Relaxed structures: AlCu

In AlCu, one Cu atom in 15 (site 3 of 3) was replaced by Co, Ag or Au. All runs used one cell of 30 atoms, in which the atoms and the lattice relaxed.

Co substituting for Cu (site 3 of 3) in AlCu (C2/m), 1 in 15, relaxed in LDA:
30
Lattice="-6.7314 0 0.0074 -3.3741 -6.0101 4.8586 -3.3741 6.0101 4.8586" pbc="T T T"
Cu -2.275 0.013 1.055
Al -4.694 0.006 1.53
Cu -3.241 2.003 2.35
Cu -3.243 -1.977 2.362
Cu -6.893 -0.025 2.505
Al -5.427 -1.994 3.35
Al -5.387 2.003 3.442
Al -2.568 -4.007 3.556
Al -2.571 0.004 3.667
Al -2.571 4.002 3.667
Cu -7.829 -1.996 3.83
Cu -7.814 2.003 3.81
Al -6.743 -4.007 4.862
Cu -3.38 -1.995 4.857
Al -6.697 0.037 4.867
Cu -10.061 2.003 4.879
Al -6.697 3.969 4.867
Cu -3.38 6.002 4.857
Cu -5.649 -2.016 5.913
Co -5.703 2.003 5.857
Al -4.232 0.054 6.041
Al -4.232 3.952 6.041
Al -10.864 -4.007 6.062
Al -8.069 -2.01 6.389
Al -8.019 2.003 6.386
Cu -6.617 -0.026 7.221
Cu -10.267 -1.978 7.363
Cu -10.239 2.003 7.366
Al -8.801 -0.009 8.209
Cu -11.203 -0.007 8.688

Ag substituting for Cu (site 3 of 3) in AlCu (C2/m), 1 in 15, relaxed in LDA:
30
Lattice="-6.8235 0 0.0061 -3.4193 -6.0503 4.8762 -3.4193 6.0503 4.8762" pbc="T T T"
Cu -2.289 -0.005 1.082
Al -4.748 -0.004 1.511
Cu -3.331 -1.979 2.379
Cu -3.278 2.017 2.354
Cu -6.943 0.01 2.521
Al -5.491 2.017 3.285
Al -5.506 -2.02 3.39
Al -2.648 -4.033 3.734
Al -2.6 0.002 3.673
Al -2.6 4.031 3.673
Cu -7.967 -2.034 3.788
Cu -7.913 2.017 3.819
Cu -3.422 -6.047 4.876
Al -6.844 -4.033 4.89
Cu -3.422 -2.02 4.876
Al -6.863 -0.067 4.874
Cu -10.186 2.017 4.857
Al -6.863 4.101 4.874
Ag -5.724 2.017 5.928
Cu -5.709 -2.012 5.959
Al -11.071 -4.033 6.081
Al -10.968 -0.029 6.078
Al -10.968 4.063 6.078
Al -8.167 -2.013 6.387
Al -8.221 2.017 6.402
Cu -6.751 -0.038 7.255
Cu -10.362 -2.027 7.397
Cu -10.352 2.017 7.423
Al -8.926 0.003 8.267
Cu -11.386 0.017 8.664

Au substituting for Cu (site 3 of 3) in AlCu (C2/m), 1 in 15, relaxed in LDA:
30
Lattice="-6.8293 0 -0.0015 -3.4167 -6.052 4.8752 -3.4167 6.052 4.8752" pbc="T T T"
Cu -2.291 -0.003 1.08
Al -4.75 -0.01 1.512
Cu -3.332 -1.97 2.383
Cu -3.29 2.017 2.353
Cu -6.949 0.01 2.513
Al -5.499 2.017 3.278
Al -5.508 -2.023 3.388
Al -2.635 -4.035 3.727
Al -2.592 0.001 3.675
Al -2.592 4.033 3.675
Cu -7.967 -2.032 3.791
Cu -7.93 2.017 3.783
Cu -10.166 2.017 4.85
Cu -3.42 -6.049 4.875
Al -6.851 -4.035 4.892
Cu -3.42 -2.02 4.875
Al -6.857 -0.069 4.867
Al -6.857 4.103 4.867
Au -5.729 2.017 5.905
Cu -5.708 -2.014 5.955
Al -11.08 -4.035 6.064
Al -10.97 -0.027 6.073
Al -10.97 4.061 6.073
Al -8.166 -2.008 6.387
Al -8.224 2.017 6.395
Cu -6.748 -0.047 7.258
Cu -10.365 -2.027 7.388
Cu -10.351 2.017 7.425
Al -8.925 0.005 8.263
Cu -11.383 0.015 8.666
